Relaxed structures: CrAg3S4

In CrAg3S4, a fraction x of the Cr atoms was replaced by Mo. Every composition used one cell of 16 atoms with 2 of these sites, and the atoms and the lattice relaxed.

CrAg3S4 (Fmm2), spin-polarized, relaxed in PBEsol (VASP):
{"group": "Fmm2", "cell": {"a": 7.883, "b": 7.891, "c": 10.688}, "sites": [["Ag", "4a", 0, 0, 0.9999], ["Ag", "8b", 0.25, 0.25, 0.2501], ["Cr", "4a", 0, 0, 0.5002], ["S", "8c", 0, 0.2231, 0.6125], ["S", "8d", 0.2228, 0, 0.3874]]}

MoAg3S4 (Fmm2), relaxed in PBEsol (VASP):
{"group": "Fmm2", "cell": {"a": 8.015, "b": 8.024, "c": 10.857}, "sites": [["Ag", "4a", 0, 0, 0.0006], ["Ag", "8b", 0.25, 0.25, 0.2501], ["Mo", "4a", 0, 0, 0.4997], ["S", "8c", 0, 0.2296, 0.6164], ["S", "8d", 0.2303, 0, 0.3834]]}
